Relaxed structures: Ag2ZnGeS4

In Ag2ZnGeS4, one Zn atom in 4 was replaced by Cd, Sb or Hg. All runs used one cell of 32 atoms, in which the atoms and the lattice relaxed.

Ag2ZnGeS4 (Pmn21), relaxed in r2SCAN:
{"group": "Pmn2_1", "cell": {"a": 7.451, "b": 7.088, "c": 6.503}, "sites": [["Ag", "4b", 0.242, 0.1667, 0.0001], ["Ge", "2a", 0, 0.6608, 0.9847], ["S", "2a", 0, 0.3775, 0.8409], ["S", "2a", 0, 0.6515, 0.3271], ["S", "4b", 0.2447, 0.823, 0.8868], ["Zn", "2a", 0, 0.3572, 0.4793]]}

Cd substituting for Zn in Ag2ZnGeS4 (Pmn21), 1 in 4, relaxed in r2SCAN:
32
Lattice="0 7.0998 6.5433 0 -7.0932 6.5363 7.5254 0.0033 6.5398" pbc="T T T"
Ag 1.983 1.171 3.24
Zn 0 -2.589 3.365
S 1.873 -1.278 3.982
S 0 -4.689 4.341
S 0 2.304 4.445
Ag 1.905 -1.154 6.501
Ge 0 -4.687 6.573
Ag 5.669 -1.192 6.599
Ge 0 2.355 6.659
Zn 3.761 2.531 6.699
S 1.826 -5.821 7.262
S 1.853 1.249 7.314
S 5.699 1.275 7.266
S 0 -2.64 7.393
S 0 4.395 7.545
S 3.745 -2.484 7.702
S 3.78 4.613 7.706
Ag 5.542 1.175 9.78
Ag 2.037 1.252 9.814
Cd 0 -2.51 9.933
Ge 3.8 -2.381 9.932
Ge 3.726 4.715 9.935
S 5.653 -1.275 10.522
S 2.063 -1.159 10.616
S 5.463 5.937 10.619
S 3.715 -4.385 10.88
S 3.81 2.712 10.884
Ag 5.621 -1.151 13.041
Ag 1.857 -1.189 13.139
Zn 3.765 2.534 13.239
S 5.672 1.252 13.854
Ag 5.489 1.255 16.354

Cd substituting for Zn in Ag2ZnGeS4 (Pmn21), 1 in 4, relaxed in PBEsol:
32
Lattice="0 6.9624 6.4832 0 -6.9606 6.4813 7.5043 0.0009 6.4822" pbc="T T T"
Ag 1.961 1.17 3.204
Zn 0 -2.511 3.341
S 1.868 -1.223 3.972
S 0 2.234 4.38
Ag 1.897 -1.158 6.441
Ge 0 -4.606 6.526
Ag 5.644 -1.194 6.531
Ge 0 2.308 6.604
Zn 3.75 2.461 6.635
S 1.832 -5.744 7.222
S 5.673 1.218 7.223
S 0 -2.546 7.336
S 1.857 1.196 7.268
S 0 4.364 7.475
S 3.734 -2.415 7.603
S 3.77 4.547 7.604
Ag 2.001 1.243 9.721
Ag 5.544 1.171 9.686
Ge 3.784 -2.337 9.844
Ge 3.72 4.624 9.845
Cd 0 -2.453 9.855
S 5.637 -1.222 10.454
S 2.041 -1.117 10.544
S 5.463 5.845 10.545
S 3.707 -4.359 10.774
S 0 2.349 10.767
S 3.798 2.603 10.775
Ag 5.608 -1.157 12.923
Ag 1.86 -1.193 13.013
Zn 3.754 2.462 13.117
S 5.647 1.197 13.75
Ag 5.503 1.243 16.204

Sb substituting for Zn in Ag2ZnGeS4 (Pmn21), 1 in 4, relaxed in r2SCAN:
32
Lattice="0 6.946 6.5307 0 -6.9144 6.497 7.7908 0.0158 6.5139" pbc="T T T"
Ag 1.897 1.206 3.274
Zn 0 -2.619 3.447
S 1.814 -1.293 4.006
S 0 2.685 4.361
Ag 6.06 -1.204 6.509
Ge 0 -4.603 6.573
Ag 1.848 -1.334 6.559
Ge 0 2.326 6.599
Zn 3.939 2.455 6.604
S 1.887 1.198 7.099
S 1.885 -5.701 7.241
S 5.906 1.229 7.258
S 0 -2.656 7.633
S 3.972 -2.391 7.602
S 0 4.277 7.629
S 3.819 4.539 7.619
Ag 2.018 1.252 9.579
Ge 4.126 -2.349 9.834
Ag 5.894 1.222 9.788
Ge 3.664 4.581 9.851
Sb 0 -1.722 10.436
S 5.977 -1.277 10.519
S 2.586 -0.997 10.646
S 3.898 -4.361 10.738
S 5.205 5.933 10.662
S 0 2.202 10.828
S 3.893 2.569 10.755
Ag 1.73 -1.188 13.023
Ag 5.943 -1.319 13.073
Zn 3.852 2.471 13.118
S 5.904 1.214 13.612
Ag 5.772 1.268 16.093

Sb substituting for Zn in Ag2ZnGeS4 (Pmn21), 1 in 4, relaxed in PBEsol:
32
Lattice="0 6.8165 6.4492 0 -6.7808 6.4109 7.7865 0.0178 6.43" pbc="T T T"
Ag 1.895 1.173 3.239
Zn 0 -2.545 3.338
S 1.81 -1.257 3.996
S 0 2.563 4.242
Ag 5.957 -1.174 6.433
Ge 0 -4.478 6.499
Ag 1.833 -1.303 6.495
Ge 0 2.3 6.496
Zn 3.935 2.385 6.523
S 1.897 1.179 7.031
S 1.905 -5.601 7.175
S 5.881 1.198 7.194
S 0 4.31 7.448
S 3.936 -2.323 7.473
S 3.851 4.476 7.492
S 0 -2.483 7.671
Ag 1.987 1.229 9.47
Ge 4.127 -2.322 9.71
Ag 5.892 1.191 9.669
Ge 3.66 4.477 9.729
Sb 0 -1.68 10.223
S 5.977 -1.239 10.426
S 2.557 -0.978 10.507
S 5.23 5.821 10.526
S 3.895 -4.349 10.587
S 0 2.15 10.629
S 3.892 2.449 10.606
Ag 5.954 -1.285 12.925
Ag 1.83 -1.156 12.863
Zn 3.851 2.403 12.953
S 5.889 1.197 13.461
Ag 5.8 1.247 15.9

Hg substituting for Zn in Ag2ZnGeS4 (Pmn21), 1 in 4, relaxed in r2SCAN:
32
Lattice="0 7.0997 6.5464 0 -7.0979 6.5445 7.5254 0.0009 6.5454" pbc="T T T"
Ag 1.999 1.164 3.237
Zn 0 -2.596 3.365
S 1.871 -1.282 3.984
S 0 -4.696 4.341
S 0 2.268 4.454
Ag 1.921 -1.144 6.502
Ge 0 -4.686 6.574
Ag 5.658 -1.194 6.609
Ge 0 2.356 6.671
Zn 3.762 2.531 6.706
S 1.824 -5.821 7.269
S 1.855 1.251 7.328
S 5.701 1.278 7.269
S 0 -2.627 7.37
S 0 4.399 7.547
S 3.741 -2.488 7.715
S 3.785 4.611 7.716
Ag 2.049 1.248 9.828
Ag 5.526 1.165 9.782
Hg 0 -2.551 9.928
Ge 3.797 -2.385 9.944
Ge 3.728 4.714 9.945
S 5.654 -1.282 10.529
S 2.066 -1.158 10.633
S 5.459 5.941 10.634
S 3.71 -4.386 10.896
S 3.816 2.712 10.897
Ag 5.604 -1.143 13.047
Ag 1.867 -1.193 13.155
Zn 3.764 2.532 13.252
S 5.67 1.252 13.873
Ag 5.477 1.249 16.374

Hg substituting for Zn in Ag2ZnGeS4 (Pmn21), 1 in 4, relaxed in PBEsol:
32
Lattice="0 6.9637 6.4865 0 -6.965 6.488 7.5054 -0.0007 6.4873" pbc="T T T"
Ag 1.973 1.161 3.201
Zn 0 -2.52 3.338
S 1.866 -1.228 3.972
S 0 2.204 4.386
Ag 1.908 -1.149 6.44
Ge 0 -4.604 6.526
Ag 5.634 -1.194 6.543
Ge 0 2.309 6.613
Zn 3.751 2.462 6.642
S 1.83 -5.744 7.227
S 5.676 1.221 7.226
S 0 -2.533 7.318
S 1.858 1.198 7.28
S 0 4.369 7.475
S 3.729 -2.418 7.614
S 3.777 4.546 7.613
Ag 2.014 1.242 9.733
Ag 5.532 1.161 9.689
Hg 0 -2.482 9.854
Ge 3.782 -2.34 9.854
Ge 3.723 4.625 9.854
S 5.639 -1.229 10.459
S 2.045 -1.113 10.56
S 5.46 5.851 10.559
S 3.7 -4.36 10.788
S 0 2.342 10.769
S 3.806 2.604 10.787
Ag 5.597 -1.15 12.928
Ag 1.871 -1.195 13.03
Zn 3.754 2.461 13.129
S 5.647 1.198 13.767
Ag 5.492 1.242 16.221
